Relaxed structures: Hf3TiS4Se4

One point defect at a time was put into Hf3TiS4Se4: Se vacancy (next to 3 Ti); S interstitial; Hf interstitial. The perfect cell has 36 atoms. Its lattice was held, and the atoms relaxed.

A neutral Se vacancy (next to 3 Ti) in Hf3TiS4Se4 (P-3m1), 36-atom cell, relaxed in r2SCAN+D3(BJ):
{"group": "P31m", "cell": {"a": 6.308, "c": 24.023}, "sites": [["Hf", "3c", 0, 0.6664, 0.253], ["Hf", "3c", 0, 0.6666, 0.7472], ["Hf", "3c", 0, "2/3", 0.0001], ["S", "1a", 0, 0, 0.3124], ["S", "1a", 0, 0, 0.8066], ["S", "2b", "1/3", "2/3", 0.3129], ["S", "2b", "1/3", "2/3", 0.8066], ["S", "3c", 0, 0.333, 0.6873], ["S", "3c", 0, 0.3333, 0.1935], ["Se", "1a", 0, 0, 0.0669], ["Se", "2b", "1/3", "2/3", 0.0669], ["Se", "2b", "1/3", "2/3", 0.5628], ["Se", "3c", 0, 0.3005, 0.44], ["Se", "3c", 0, 0.3333, 0.9334], ["Ti", "3c", 0, 0.6086, 0.4964]]}

A neutral Se vacancy (next to 3 Ti) in Hf3TiS4Se4 (P-3m1), 36-atom cell, relaxed in rVV10:
{"group": "P31m", "cell": {"a": 6.373, "c": 24.045}, "sites": [["Hf", "3c", 0, 0.6663, 0.2529], ["Hf", "3c", 0, 0.6666, 0.7475], ["Hf", "3c", 0, 0.6667, 0], ["S", "1a", 0, 0, 0.3131], ["S", "1a", 0, 0, 0.8077], ["S", "2b", "1/3", "2/3", 0.3137], ["S", "2b", "1/3", "2/3", 0.8077], ["S", "3c", 0, 0.3329, 0.6868], ["S", "3c", 0, 0.3334, 0.1926], ["Se", "1a", 0, 0, 0.068], ["Se", "2b", "1/3", "2/3", 0.068], ["Se", "2b", "1/3", "2/3", 0.5642], ["Se", "3c", 0, 0.3009, 0.4388], ["Se", "3c", 0, 0.3333, 0.9319], ["Ti", "3c", 0, 0.6077, 0.4965]]}

A neutral S interstitial in Hf3TiS4Se4 (P-3m1), 36-atom cell, relaxed in r2SCAN+D3(BJ):
37
Lattice="0 -6.3085 0 -5.4633 -3.1542 0 0 0 -24.0228" pbc="T T T"
Se -5.218 -7.453 -22.58
Se -3.415 -4.294 -22.569
Se -1.581 -1.154 -22.58
S -2.444 -6.054 -19.615
S -1.413 -4.268 -19.615
S -3.81 -8.326 -19.14
S -0.128 -1.949 -19.14
Hf -0.394 -6.047 -18.043
Hf -3.976 -6.176 -17.587
Hf -2.073 -2.88 -17.587
S -3.89 -4.028 -16.388
S -1.98 -7.091 -16.3
S -0.283 -4.151 -16.3
Se -3.706 -8.34 -13.395
Se -1.884 -5.183 -13.39
Se -0.062 -2.028 -13.395
Ti -3.707 -6.237 -11.923
Ti -0.063 -6.236 -11.919
Ti -1.885 -3.08 -11.923
Se -1.878 -7.29 -10.451
Se -3.698 -4.137 -10.451
Se -0.057 -4.136 -10.451
S -5.377 -5.267 -7.537
S -1.735 -5.267 -7.537
S -3.556 -2.112 -7.537
Hf -3.555 -6.319 -6.11
Hf -5.376 -3.165 -6.11
Hf -1.733 -3.165 -6.11
S -5.374 -7.372 -4.684
S -3.552 -4.217 -4.684
S -1.731 -1.063 -4.684
Se -5.229 -5.351 -1.749
Se -1.59 -5.348 -1.749
Se -3.407 -2.195 -1.749
Hf -3.404 -6.402 -0.15
Hf -5.227 -3.248 -0.156
Hf -1.584 -3.25 -0.15

A neutral Hf interstitial in Hf3TiS4Se4 (P-3m1), 36-atom cell, relaxed in r2SCAN+D3(BJ):
{"group": "P31m", "cell": {"a": 6.308, "c": 24.023}, "sites": [["Hf", "1a", 0, 0, 0.2535], ["Hf", "1a", 0, 0, 0.7435], ["Hf", "1a", 0, 0, 0.8687], ["Hf", "1a", 0, 0, 0.9992], ["Hf", "2b", "1/3", "2/3", 0.0039], ["Hf", "2b", "1/3", "2/3", 0.2534], ["Hf", "2b", "1/3", "2/3", 0.7444], ["S", "3c", 0, 0.3334, 0.3128], ["S", "3c", 0, 0.3352, 0.8081], ["S", "3c", 0, 0.6625, 0.686], ["S", "3c", 0, 0.6667, 0.1936], ["Se", "3c", 0, 0.3307, 0.068], ["Se", "3c", 0, 0.3331, 0.5614], ["Se", "3c", 0, 0.6545, 0.9323], ["Se", "3c", 0, 0.6665, 0.4384], ["Ti", "1a", 0, 0, 0.4997], ["Ti", "2b", "1/3", "2/3", 0.4999]]}

A neutral Hf interstitial in Hf3TiS4Se4 (P-3m1), 36-atom cell, relaxed in rVV10:
{"group": "P31m", "cell": {"a": 6.373, "c": 24.045}, "sites": [["Hf", "1a", 0, 0, 0.0011], ["Hf", "1a", 0, 0, 0.254], ["Hf", "1a", 0, 0, 0.7413], ["Hf", "1a", 0, 0, 0.8686], ["Hf", "2b", "1/3", "2/3", 0.006], ["Hf", "2b", "1/3", "2/3", 0.2538], ["Hf", "2b", "1/3", "2/3", 0.7432], ["S", "3c", 0, 0.3335, 0.314], ["S", "3c", 0, 0.3353, 0.8077], ["S", "3c", 0, 0.6625, 0.6837], ["S", "3c", 0, 0.6668, 0.1933], ["Se", "3c", 0, 0.3304, 0.0712], ["Se", "3c", 0, 0.3331, 0.5618], ["Se", "3c", 0, 0.6532, 0.9327], ["Se", "3c", 0, 0.6665, 0.4363], ["Ti", "1a", 0, 0, 0.4988], ["Ti", "2b", "1/3", "2/3", 0.499]]}

A neutral Hf interstitial in Hf3TiS4Se4 (P-3m1), 36-atom cell, relaxed in r2SCAN+rVV10:
{"group": "P31m", "cell": {"a": 6.312, "c": 24.06}, "sites": [["Hf", "1a", 0, 0, 0.2532], ["Hf", "1a", 0, 0, 0.7439], ["Hf", "1a", 0, 0, 0.8689], ["Hf", "1a", 0, 0, 0.9992], ["Hf", "2b", "1/3", "2/3", 0.0039], ["Hf", "2b", "1/3", "2/3", 0.2531], ["Hf", "2b", "1/3", "2/3", 0.7447], ["S", "3c", 0, 0.3334, 0.3125], ["S", "3c", 0, 0.3354, 0.8084], ["S", "3c", 0, 0.6627, 0.6863], ["S", "3c", 0, 0.6667, 0.1934], ["Se", "3c", 0, 0.3306, 0.0679], ["Se", "3c", 0, 0.3331, 0.5613], ["Se", "3c", 0, 0.6542, 0.9324], ["Se", "3c", 0, 0.6665, 0.4384], ["Ti", "1a", 0, 0, 0.4997], ["Ti", "2b", "1/3", "2/3", 0.4999]]}
